Relaxed structures: Sc3RhZn2

In Sc3RhZn2, a fraction x of the Sc atoms was replaced by La. Every composition used one cell of 12 atoms with 6 of these sites, and the atoms and the lattice relaxed.

Sc3RhZn2 (P4/mmm), relaxed in r2SCAN (our DFT code):
{"group": "P4/mmm", "cell": {"a": 3.279, "c": 9.949}, "sites": [["Rh", "1d", 0.5, 0.5, 0.5], ["Sc", "1a", 0, 0, 0], ["Sc", "2g", 0, 0, 0.3429], ["Zn", "2h", 0.5, 0.5, 0.1695]]}

Sc3RhZn2 (P4/mmm), relaxed in PBEsol (our DFT code):
{"group": "P4/mmm", "cell": {"a": 3.255, "c": 9.838}, "sites": [["Rh", "1d", 0.5, 0.5, 0.5], ["Sc", "1a", 0, 0, 0], ["Sc", "2g", 0, 0, 0.3428], ["Zn", "2h", 0.5, 0.5, 0.1692]]}

Sc3RhZn2 (P4/mmm), relaxed in SG4 (VASP):
{"group": "P4/mmm", "cell": {"a": 3.26, "c": 9.873}, "sites": [["Rh", "1d", 0.5, 0.5, 0.5], ["Sc", "1a", 0, 0, 0], ["Sc", "2g", 0, 0, 0.3427], ["Zn", "2h", 0.5, 0.5, 0.1694]]}

Sc3RhZn2 (P4/mmm), relaxed in r2SCAN+D3(BJ) (our DFT code):
{"group": "P4/mmm", "cell": {"a": 3.257, "c": 9.876}, "sites": [["Rh", "1d", 0.5, 0.5, 0.5], ["Sc", "1a", 0, 0, 0], ["Sc", "2g", 0, 0, 0.3422], ["Zn", "2h", 0.5, 0.5, 0.1692]]}

Sc3RhZn2 (P4/mmm), relaxed in HISS+SOC (our DFT code):
{"group": "P4/mmm", "cell": {"a": 3.263, "c": 10.112}, "sites": [["Rh", "1d", 0.5, 0.5, 0.5], ["Sc", "1a", 0, 0, 0], ["Sc", "2g", 0, 0, 0.3437], ["Zn", "2h", 0.5, 0.5, 0.1696]]}

Sc3RhZn2 (P4/mmm), relaxed in HSE06 (our DFT code):
{"group": "P4/mmm", "cell": {"a": 3.27, "c": 10.125}, "sites": [["Rh", "1d", 0.5, 0.5, 0.5], ["Sc", "1a", 0, 0, 0], ["Sc", "2g", 0, 0, 0.3442], ["Zn", "2h", 0.5, 0.5, 0.1695]]}

LaSc2RhZn2 (I4mm), relaxed in PBEsol (our DFT code):
{"group": "I4mm", "cell": {"a": 4.773, "c": 20.851}, "sites": [["La", "2a", 0, 0, 0.0003], ["La", "2a", 0, 0, 0.3289], ["Rh", "4b", 0, 0.5, 0.2394], ["Sc", "2a", 0, 0, 0.1738], ["Sc", "2a", 0, 0, 0.5103], ["Sc", "2a", 0, 0, 0.669], ["Sc", "2a", 0, 0, 0.8156], ["Zn", "4b", 0, 0.5, 0.0955], ["Zn", "4b", 0, 0.5, 0.4161]]}

LaSc2RhZn2 (I4mm), relaxed in SG4 (VASP):
{"group": "I4mm", "cell": {"a": 4.78, "c": 20.854}, "sites": [["La", "2a", 0, 0, 0.0002], ["La", "2a", 0, 0, 0.3287], ["Rh", "4b", 0, 0.5, 0.2399], ["Sc", "2a", 0, 0, 0.1737], ["Sc", "2a", 0, 0, 0.5097], ["Sc", "2a", 0, 0, 0.6692], ["Sc", "2a", 0, 0, 0.8164], ["Zn", "4b", 0, 0.5, 0.0953], ["Zn", "4b", 0, 0.5, 0.4159]]}

LaSc2RhZn2 (I4mm), relaxed in HISS+SOC (our DFT code):
{"group": "I4mm", "cell": {"a": 4.821, "c": 21.35}, "sites": [["La", "2a", 0, 0, 0.3304], ["La", "2a", 0, 0, 0.9991], ["Rh", "4b", 0, 0.5, 0.2391], ["Sc", "2a", 0, 0, 0.1758], ["Sc", "2a", 0, 0, 0.5103], ["Sc", "2a", 0, 0, 0.6695], ["Sc", "2a", 0, 0, 0.8137], ["Zn", "4b", 0, 0.5, 0.0959], ["Zn", "4b", 0, 0.5, 0.4156]]}

La2ScRhZn2 (I4/mmm), unstable to distortion according to a learned potential, relaxed in PBEsol (our DFT code):
{"group": "I4/mmm", "cell": {"a": 4.985, "c": 21.093}, "sites": [["La", "2a", 0, 0, 0], ["La", "2b", 0, 0, 0.5], ["La", "4e", 0, 0, 0.324], ["Rh", "4d", 0, 0.5, 0.25], ["Sc", "4e", 0, 0, 0.174], ["Zn", "8g", 0, 0.5, 0.0948]]}

La2ScRhZn2 (I4/mmm), unstable to distortion according to a learned potential, relaxed in SG4 (VASP):
{"group": "I4/mmm", "cell": {"a": 4.983, "c": 21.128}, "sites": [["La", "2a", 0, 0, 0], ["La", "2b", 0, 0, 0.5], ["La", "4e", 0, 0, 0.3241], ["Rh", "4d", 0, 0.5, 0.25], ["Sc", "4e", 0, 0, 0.1739], ["Zn", "8g", 0, 0.5, 0.0946]]}

La2ScRhZn2 (I4/mmm), unstable to distortion according to a learned potential, relaxed in r2SCAN+D3(BJ) (our DFT code):
{"group": "I4/mmm", "cell": {"a": 5.019, "c": 21.16}, "sites": [["La", "2a", 0, 0, 0], ["La", "2b", 0, 0, 0.5], ["La", "4e", 0, 0, 0.3237], ["Rh", "4d", 0, 0.5, 0.25], ["Sc", "4e", 0, 0, 0.1728], ["Zn", "8g", 0, 0.5, 0.0956]]}

La2ScRhZn2 (I4/mmm), unstable to distortion according to a learned potential, relaxed in HISS+SOC (our DFT code):
{"group": "I4/mmm", "cell": {"a": 5.056, "c": 21.696}, "sites": [["La", "2a", 0, 0, 0], ["La", "2b", 0, 0, 0.5], ["La", "4e", 0, 0, 0.3242], ["Rh", "4d", 0, 0.5, 0.25], ["Sc", "4e", 0, 0, 0.1755], ["Zn", "8g", 0, 0.5, 0.0949]]}

La2ScRhZn2 (I4/mmm), unstable to distortion according to a learned potential, relaxed in HSE06 (our DFT code):
{"group": "I4/mmm", "cell": {"a": 5.045, "c": 21.721}, "sites": [["La", "2a", 0, 0, 0], ["La", "2b", 0, 0, 0.5], ["La", "4e", 0, 0, 0.324], ["Rh", "4d", 0, 0.5, 0.25], ["Sc", "4e", 0, 0, 0.1758], ["Zn", "8g", 0, 0.5, 0.0944]]}

La5ScRh2Zn4 (I4mm), unstable to distortion according to a learned potential, relaxed in PBEsol (our DFT code):
{"group": "I4mm", "cell": {"a": 5.047, "c": 21.668}, "sites": [["La", "2a", 0, 0, 0.1731], ["La", "2a", 0, 0, 0.3241], ["La", "2a", 0, 0, 0.5081], ["La", "2a", 0, 0, 0.8209], ["La", "2a", 0, 0, 0.999], ["Rh", "4b", 0, 0.5, 0.2405], ["Sc", "2a", 0, 0, 0.6727], ["Zn", "4b", 0, 0.5, 0.0948], ["Zn", "4b", 0, 0.5, 0.4158]]}

La5ScRh2Zn4 (I4mm), unstable to distortion according to a learned potential, relaxed in SG4 (VASP):
{"group": "I4mm", "cell": {"a": 5.047, "c": 21.659}, "sites": [["La", "2a", 0, 0, 0.1731], ["La", "2a", 0, 0, 0.324], ["La", "2a", 0, 0, 0.5077], ["La", "2a", 0, 0, 0.8211], ["La", "2a", 0, 0, 0.9992], ["Rh", "4b", 0, 0.5, 0.2409], ["Sc", "2a", 0, 0, 0.6725], ["Zn", "4b", 0, 0.5, 0.0947], ["Zn", "4b", 0, 0.5, 0.4156]]}

La5ScRh2Zn4 (I4mm), unstable to distortion according to a learned potential, relaxed in HISS+SOC (our DFT code):
{"group": "I4mm", "cell": {"a": 5.136, "c": 22.262}, "sites": [["La", "2a", 0, 0, 0.1729], ["La", "2a", 0, 0, 0.3243], ["La", "2a", 0, 0, 0.511], ["La", "2a", 0, 0, 0.8193], ["La", "2a", 0, 0, 0.9966], ["Rh", "4b", 0, 0.5, 0.2407], ["Sc", "2a", 0, 0, 0.674], ["Zn", "4b", 0, 0.5, 0.0946], ["Zn", "4b", 0, 0.5, 0.4157]]}

La3RhZn2 (P4/mmm), relaxed in r2SCAN (our DFT code):
{"group": "P4/mmm", "cell": {"a": 3.693, "c": 11.126}, "sites": [["La", "1a", 0, 0, 0], ["La", "2g", 0, 0, 0.3485], ["Rh", "1d", 0.5, 0.5, 0.5], ["Zn", "2h", 0.5, 0.5, 0.1682]]}

La3RhZn2 (P4/mmm), relaxed in PBEsol (our DFT code):
{"group": "P4/mmm", "cell": {"a": 3.633, "c": 10.978}, "sites": [["La", "1a", 0, 0, 0], ["La", "2g", 0, 0, 0.3486], ["Rh", "1d", 0.5, 0.5, 0.5], ["Zn", "2h", 0.5, 0.5, 0.1686]]}

La3RhZn2 (P4/mmm), relaxed in SG4 (VASP):
{"group": "P4/mmm", "cell": {"a": 3.633, "c": 10.966}, "sites": [["La", "1a", 0, 0, 0], ["La", "2g", 0, 0, 0.3486], ["Rh", "1d", 0.5, 0.5, 0.5], ["Zn", "2h", 0.5, 0.5, 0.1689]]}

La3RhZn2 (P4/mmm), relaxed in r2SCAN+D3(BJ) (our DFT code):
{"group": "P4/mmm", "cell": {"a": 3.67, "c": 11.003}, "sites": [["La", "1a", 0, 0, 0], ["La", "2g", 0, 0, 0.3477], ["Rh", "1d", 0.5, 0.5, 0.5], ["Zn", "2h", 0.5, 0.5, 0.1686]]}

La3RhZn2 (P4/mmm), relaxed in HISS+SOC (our DFT code):
{"group": "P4/mmm", "cell": {"a": 3.709, "c": 11.217}, "sites": [["La", "1a", 0, 0, 0], ["La", "2g", 0, 0, 0.3491], ["Rh", "1d", 0.5, 0.5, 0.5], ["Zn", "2h", 0.5, 0.5, 0.1686]]}

La3RhZn2 (P4/mmm), relaxed in HSE06 (our DFT code):
{"group": "P4/mmm", "cell": {"a": 3.704, "c": 11.194}, "sites": [["La", "1a", 0, 0, 0], ["La", "2g", 0, 0, 0.3496], ["Rh", "1d", 0.5, 0.5, 0.5], ["Zn", "2h", 0.5, 0.5, 0.1687]]}
